Orthorhombic TiPt3Au2 from first principles

TiPt3Au2 was modelled from TiPd3Au2 (Cmmm) by replacing Pd by Pt.

Method
We optimised the atoms and lattice with plane-wave r2SCAN in our DFT code, keeping the symmetry. For comparison we relaxed it with the hybrid HSE06 (our DFT code), PBEsol (our DFT code) and the machine-learned potential PET-OMat-S.

Computing times, on virtual CPUs of a shared AMD EPYC server
Method | k-points | One run
r2SCAN (our DFT code) | 9×9×9 | 80 s on 1 CPU
r2SCAN (VASP) | 9×9×9 | not given
PBEsol (our DFT code) | 9×9×9 | 46 s on 1 CPU
r2SCAN+rVV10 (our DFT code) | 9×9×9 | 45 s on 1 CPU
HSE06 (our DFT code) | 7×7×7 | 56 s on 4 CPUs
HISS (our DFT code) | 7×7×7 | 45 s on 4 CPUs
PET-OMat-S | n/a | under 1 s on 1 CPU
PBEsol+DMFT (w2dynamics) | 10×10×10 | not given
One run is the wall time to compute the 6-atom cell from scratch, at fixed geometry with those k-points, plus any analysis of its bands, orbitals and charges, which differs between methods. DMFT's k-points and times are for primitive cells, which can have fewer atoms, and one run covers its bands and all the iterations of its loop.

HSE06 tends to make a metal's bands too wide and its moments too large, so a GGA is often nearer to measurement. The density of states is a broadened average over interpolated bands, and can be 20% or more from the value at the Fermi level itself.

Structure
{"space_group": "Cmmm (No. 65)", "abc_angstrom": [4.017, 12.139, 3.903], "angles": [90, 90, 90], "sites": [["Ti", "2a", 0, 0, 0], ["Pt", "2c", 0, 0.5, 0.5], ["Pt", "4j", 0, 0.159, 0.5], ["Au", "4i", 0, 0.3374, 0]]}

Properties
Property | r2SCAN | HSE06 | PBEsol | PET-OMat-S
Formation energy (eV/atom) | −0.498 | −0.541 | −0.483 | −0.486
Volume per atom (Å³) | 15.86 | 15.78 | 15.53 | 16.15
Bulk modulus (GPa) | n/a | n/a | 229 | 194
Density of states at E_F (states/eV per atom) | 0.46 | 0.35 | 0.48 | n/a
Shear modulus (GPa) | n/a | n/a | 80 | 68
Debye temperature from elasticity (K) | n/a | n/a | 280 | 261
Highest phonon at Γ (cm⁻¹) | n/a | n/a | 233 | 227

It has no band gap in r2SCAN, and the states at the Fermi level are mainly Pt d and Ti d. It has none in HSE06 or HISS either. The force field EAM disagrees on the shear modulus, giving 34 GPa. Dynamical mean-field theory (PBEsol+DMFT in w2dynamics; U = 3.7 eV and J = 0.57 eV on Ti d) describes the paramagnet at 600 K. Such results depend on U and J. The paramagnet is a Fermi liquid. It has a mass enhancement of 1.1 and no large unscreened d moment.

Stability
At 0 K, PBEsol finds no imaginary vibration at the zone centre.